Relaxed structures: LaPd2Ge2

The amount of Ga in LaPd2Ge2 was varied, by putting it in place of one Ge atom in cells of 25 and 10 atoms. In each cell the atoms and the lattice relaxed.

Ga substituting for Ge in LaPd2Ge2 (I4/mmm), 10% Ga, relaxed in r2SCAN (VASP):
{"group": "I4", "cell": {"a": 9.804, "c": 10.133}, "sites": [["Ga", "2a", 0, 0, 0.4304], ["Ge", "2a", 0, 0, 0.1804], ["Ge", "8c", 0.1, 0.7009, 0.923], ["Ge", "8c", 0.101, 0.7, 0.6746], ["La", "2a", 0, 0, 0.7986], ["La", "8c", 0.0997, 0.6986, 0.2996], ["Pd", "4b", 0, 0.5, 0.0486], ["Pd", "8c", 0.0987, 0.1981, 0.0502], ["Pd", "8c", 0.1005, 0.2025, 0.551]]}

Ga substituting for Ge in LaPd2Ge2 (I4/mmm), 10% Ga, relaxed in PBEsol (VASP):
{"group": "I4", "cell": {"a": 9.696, "c": 10.081}, "sites": [["Ga", "2a", 0, 0, 0.4296], ["Ge", "2a", 0, 0, 0.1806], ["Ge", "8c", 0.0998, 0.7008, 0.9227], ["Ge", "8c", 0.1012, 0.6999, 0.6749], ["La", "2a", 0, 0, 0.7987], ["La", "8c", 0.0997, 0.6987, 0.2997], ["Pd", "4b", 0, 0.5, 0.0487], ["Pd", "8c", 0.0988, 0.198, 0.0501], ["Pd", "8c", 0.1004, 0.2029, 0.5511]]}

Ga substituting for Ge in LaPd2Ge2 (I4/mmm), 25% Ga, relaxed in r2SCAN (VASP):
10
Lattice="2.206 5.038 -2.206 -2.206 5.038 2.206 4.3948 0 4.3948" pbc="T T T"
La 0 0.032 0
Ge 0 3.71 0
Ge 0 6.23 0
Pd 2.161 7.562 0.021
Ga 2.197 1.344 2.197
La 2.197 4.978 2.197
Pd 0.021 7.562 2.161
Pd 4.374 7.562 2.234
Ge 2.197 8.874 2.197
Pd 2.234 7.562 4.374

Ga substituting for Ge in LaPd2Ge2 (I4/mmm), 25% Ga, relaxed in PBEsol (VASP):
10
Lattice="2.1873 5.011 -2.1873 -2.1873 5.011 2.1873 4.3383 0 4.3383" pbc="T T T"
La 0 0.031 0
Ge 0 3.692 0
Ge 0 6.193 0
Pd 2.135 7.523 0.019
Pd 0.019 7.523 2.135
Ga 2.169 1.33 2.169
La 2.169 4.952 2.169
Pd 4.319 7.523 2.203
Ge 2.169 8.832 2.169
Pd 2.203 7.523 4.319
